Relaxed structures: GdTaO4

In GdTaO4, one Gd atom in 4 was replaced by Ti or Ce. All runs used one cell of 24 atoms, in which the atoms and the lattice relaxed.

Ti substituting for Gd in GdTaO4 (P2/c), 1 in 4, spin-polarized, relaxed in PBEsol (VASP):
24
Lattice="4.4832 0 5.2337 -5.0773 5.5621 -0.0141 -5.0773 -5.5621 -0.0141" pbc="T T T"
O -3.666 -2.422 0.055
O -3.594 3.317 0.155
O -3.929 0.649 0.386
O -8.971 0.507 0.547
Gd -5.245 -1.266 1.24
Ta -2.687 -3.824 1.298
Ta -2.687 1.784 1.298
Gd -0.13 -1.266 1.356
O -6.558 0.507 2.021
O -1.446 0.649 2.21
O -1.78 3.317 2.441
O -1.709 -2.422 2.541
O -4.022 2.408 2.619
O -4.022 -3.266 2.759
O -4.138 -0.492 3.072
O 0.845 -0.516 3.274
Ta -3.038 -1.769 3.893
Ti -0.446 0.911 3.915
Gd -5.523 1.267 3.901
Ta -2.931 3.793 3.922
O -1.736 -0.516 4.556
O 3.247 -0.492 4.758
O -1.946 2.296 5.056
O -1.947 -3.154 5.196

Ti substituting for Gd in GdTaO4 (P2/c), 1 in 4, spin-polarized, relaxed in r2SCAN (VASP):
24
Lattice="4.51 0 5.2665 -5.0949 5.6051 -0.0252 -5.0949 -5.6051 -0.0252" pbc="T T T"
O -3.667 -2.429 0.055
O -3.598 3.345 0.146
O -3.934 0.666 0.381
O -8.993 0.526 0.527
Gd -5.263 -1.274 1.234
Ta -2.694 -3.857 1.298
Ta -2.694 1.797 1.298
Gd -0.124 -1.274 1.361
O -6.584 0.526 2.018
O -1.453 0.666 2.215
O -1.789 3.345 2.45
O -1.72 -2.429 2.54
O -4.024 2.412 2.626
O -4.026 -3.299 2.765
O -4.148 -0.517 3.082
O 0.873 -0.535 3.276
Ta -3.037 -1.777 3.904
Ti -0.439 0.946 3.931
Gd -5.534 1.271 3.906
Ta -2.936 3.828 3.933
O -1.75 -0.535 4.586
O 3.271 -0.517 4.78
O -1.946 2.306 5.072
O -1.949 -3.194 5.21

Ti substituting for Gd in GdTaO4 (P2/c), 1 in 4, spin-polarized, relaxed in HSE06 (VASP):
24
Lattice="4.5079 0 5.263 -5.0882 5.6302 -0.0289 -5.0882 -5.6302 -0.0289" pbc="T T T"
O -3.654 -2.428 0.076
O -3.582 3.374 0.157
O -3.928 0.697 0.382
O -8.984 0.552 0.53
Gd -5.262 -1.265 1.225
Ta -2.689 -3.862 1.294
Ta -2.689 1.822 1.294
Gd -0.116 -1.265 1.363
O -6.57 0.552 2
O -1.451 0.697 2.206
O -1.797 3.374 2.431
O -1.724 -2.428 2.512
O -4.008 2.416 2.638
O -3.999 -3.328 2.783
O -4.148 -0.548 3.086
O 0.871 -0.56 3.286
Ta -3.029 -1.801 3.893
Ti -0.435 0.931 3.926
Gd -5.523 1.261 3.897
Ta -2.93 3.829 3.929
O -1.741 -0.56 4.565
O 3.278 -0.548 4.765
O -1.959 2.302 5.04
O -1.95 -3.214 5.185
